Computed properties of Mn3Ir13 (Amm2)

Mn3Ir13 was derived from Fe3Ir13 (Amm2) by replacing Fe by Mn.

Method
Our DFT code relaxed the cell in r2SCAN, with our DFT code's soft PAW datasets, plane waves to 500 eV, Gaussian smearing of 0.1 eV. A copy was also relaxed with the hybrid HSE06 (our DFT code) and PBEsol (our DFT code).

Computing times, on virtual CPUs of a shared AMD EPYC server
Method | k-points | One run
r2SCAN (our DFT code) | 4×6×6 | 2.5 min on 4 CPUs
PBEsol (our DFT code) | 4×6×6 | 2.5 min on 2 CPUs
TM (VASP) | 4×6×6 | not given
r2SCAN+rVV10 (our DFT code) | 4×6×6 | 65 s on 4 CPUs
HSE06 (our DFT code) | 4×6×6 | 2.2 min on 16 CPUs
PBEsol+DMFT (w2dynamics) | 6×6×4 | not given
One run is the wall time to compute the 16-atom cell from scratch, at fixed geometry with those k-points, plus any analysis of its bands, orbitals and charges, which differs between methods. DMFT's k-points and times are for primitive cells, which can have fewer atoms, and one run covers its bands and all the iterations of its loop.

r2SCAN tends to overstate a metal's moments. The formation energy's elemental references include antiferromagnetic fcc Mn. HSE06 tends to make a metal's bands too wide and its moments too large, so a GGA is often nearer to measurement. Bulk Mn3Ir13 was computed with parallel spins. At its relaxed geometry under PBEsol, the lower of two antiparallel starts ends about 45 meV per magnetic atom lower, so the moment, gap and stability given are not the ground state's. That test may not hold for r2SCAN, which finds much larger moments.

Properties
Property | r2SCAN | HSE06 | PBEsol
Formation energy (eV/atom) | −0.151 | n/a | −0.083
Spin moment per atom (μB) | 0.55 | 0.70 | 0.37
Volume per atom (Å³) | 14.07 | n/a | 13.61
Bulk modulus (GPa) | 297 | n/a | 311

It has no band gap in r2SCAN, and the states at the Fermi level are mainly Ir d. It has none in HSE06 either. Dynamical mean-field theory (PBEsol+DMFT in w2dynamics; U = 6 eV and J = 0.76 eV on Mn d) describes the paramagnet at 600 K. Such results depend on U and J. The paramagnet is a bad metal, in which d electrons of Mn scatter too strongly to form quasiparticles, so it has no mass enhancement. It has unscreened d moments of up to 3.0 μB.

Stability
At 0 K, PBEsol finds no imaginary vibration at the zone centre.

Structure
The crystal is orthorhombic (Amm2). Its primitive cell in POSCAR format:
Mn3Ir13
1.0
7.6882 0 0
0 3.8118 3.8395
0 -3.8118 3.8395
Mn Ir
3 13
Direct
0 0.0035 0.0035
0.2539 0.7444 0.7444
0.7461 0.7444 0.7444
0 0.4955 0.4955
0.5 0.0013 0.0013
0.5 0.4985 0.4985
0.2493 0.2476 0.2476
0.7507 0.2476 0.2476
0 0.5024 0.9993
0 0.9993 0.5024
0.5 0.4965 0.9994
0.5 0.9994 0.4965
0.2502 0.748 0.2462
0.7498 0.2462 0.748
0.7498 0.748 0.2462
0.2502 0.2462 0.748